Relaxed structures: Na2CuInP2

Films of Na2CuInP2 with (001) faces were cut to different thicknesses. Each has the bulk's composition, and bare surfaces. The in-plane lattice was held at the bulk's, and all atoms relaxed.

The (001) surface of Na2CuInP2 (P-4m2), 7.1 Å film, relaxed in PBE (VASP):
6
Lattice="4.1334 0 0 0 4.1334 0 0 0 18.0938" pbc="T T F"
Na 0 2.067 6.577
P 2.067 0 7.426
Cu 0 0 9.047
In 2.067 2.067 9.047
P 0 2.067 10.668
Na 2.067 0 11.517

The (001) surface of Na2CuInP2 (P-4m2), 14.2 Å film, relaxed in PBE (VASP):
12
Lattice="4.1334 0 0 0 4.1334 0 0 0 25.2102" pbc="T T F"
Na 0 2.067 6.578
P 2.067 0 7.427
In 2.067 2.067 9.042
Cu 0 0 9.093
P 0 2.067 10.642
Na 2.067 0 11.594
Na 0 2.067 13.617
P 2.067 0 14.568
Cu 0 0 16.117
In 2.067 2.067 16.168
P 0 2.067 17.783
Na 2.067 0 18.633

The (001) surface of Na2CuInP2 (P-4m2), 21.3 Å film, relaxed in PBE (VASP):
18
Lattice="4.1334 0 0 0 4.1334 0 0 0 32.3267" pbc="T T F"
Na 0 2.067 6.575
P 2.067 0 7.426
In 2.067 2.067 9.042
Cu 0 0 9.087
P 0 2.067 10.641
Na 2.067 0 11.592
Na 0 2.067 13.619
P 2.067 0 14.57
Cu 0 0 16.163
In 2.067 2.067 16.163
P 0 2.067 17.757
Na 2.067 0 18.708
Na 0 2.067 20.735
P 2.067 0 21.686
Cu 0 0 23.239
In 2.067 2.067 23.285
P 0 2.067 24.901
Na 2.067 0 25.752
